Relaxed structures: Pd5As

In Pd5As, every As atom was replaced by P or Bi. Each began in the structure of Pd5As, and the atoms and the lattice relaxed within its symmetry.

Pd5As (C2/m), relaxed in PBEsol:
{"group": "C2/m", "cell": {"a": 5.517, "b": 7.677, "c": 8.421, "beta": 98.26}, "sites": [["As", "4i", 0.229, 0, 0.2113], ["Pd", "4g", 0, 0.1856, 0], ["Pd", "4i", 0.1493, 0.5, 0.1474], ["Pd", "4i", 0.243, 0.5, 0.4927], ["Pd", "8j", 0.0348, 0.2394, 0.6738]]}

Pd5As (C2/m), relaxed in r2SCAN:
{"group": "C2/m", "cell": {"a": 5.557, "b": 7.759, "c": 8.508, "beta": 98.75}, "sites": [["As", "4i", 0.2273, 0, 0.2136], ["Pd", "4g", 0, 0.1834, 0], ["Pd", "4i", 0.1433, 0.5, 0.148], ["Pd", "4i", 0.2434, 0.5, 0.4935], ["Pd", "8j", 0.0372, 0.2392, 0.6743]]}

Pd5As (C2/m), relaxed in HSE06:
{"group": "C2/m", "cell": {"a": 5.538, "b": 7.783, "c": 8.485, "beta": 99.42}, "sites": [["As", "4i", 0.2292, 0, 0.2144], ["Pd", "4g", 0, 0.1815, 0], ["Pd", "4i", 0.1411, 0.5, 0.1484], ["Pd", "4i", 0.2443, 0.5, 0.4957], ["Pd", "8j", 0.0397, 0.2398, 0.6754]]}

Pd5P (C2/m), relaxed in r2SCAN (doubtful: this method may have relaxed the cell to another structure than the given one):
{"group": "C2/m", "cell": {"a": 5.517, "b": 8.241, "c": 8.176, "beta": 107.0}, "sites": [["P", "4i", 0.2342, 0.5, 0.7934], ["Pd", "4g", 0, 0.1713, 0], ["Pd", "4i", 0.1563, 0.5, 0.1579], ["Pd", "4i", 0.2348, 0, 0.4833], ["Pd", "8j", 0.0583, 0.2584, 0.6794]]}

Pd5P (C2/m), held on the lattice of Pd5As, relaxed in PBEsol:
{"group": "C2/m", "cell": {"a": 5.517, "b": 7.677, "c": 8.421, "beta": 98.27}, "sites": [["P", "4i", 0.2196, 0, 0.2154], ["Pd", "4g", 0, 0.1756, 0], ["Pd", "4i", 0.1214, 0.5, 0.1504], ["Pd", "4i", 0.244, 0.5, 0.5019], ["Pd", "8j", 0.0494, 0.2369, 0.6788]]}

Pd5P (C2/m), held on the lattice of Pd5As, relaxed in r2SCAN:
{"group": "C2/m", "cell": {"a": 5.557, "b": 7.759, "c": 8.508, "beta": 98.76}, "sites": [["P", "4i", 0.1989, 0, 0.2178], ["Pd", "4g", 0, 0.175, 0], ["Pd", "4i", 0.0925, 0.5, 0.1555], ["Pd", "4i", 0.2399, 0.5, 0.5044], ["Pd", "8j", 0.055, 0.2286, 0.68]]}

Pd5P (C2/m), held on the lattice of Pd5As, relaxed in HSE06 (doubtful: this method may have relaxed the cell to another structure than the given one):
{"group": "C2/m", "cell": {"a": 5.538, "b": 7.787, "c": 8.484, "beta": 99.49}, "sites": [["P", "4i", 0.1384, 0, 0.2194], ["Pd", "4g", 0, 0.177, 0], ["Pd", "4i", 0.0186, 0.5, 0.1615], ["Pd", "4i", 0.2348, 0.5, 0.515], ["Pd", "8j", 0.0883, 0.2134, 0.6849]]}
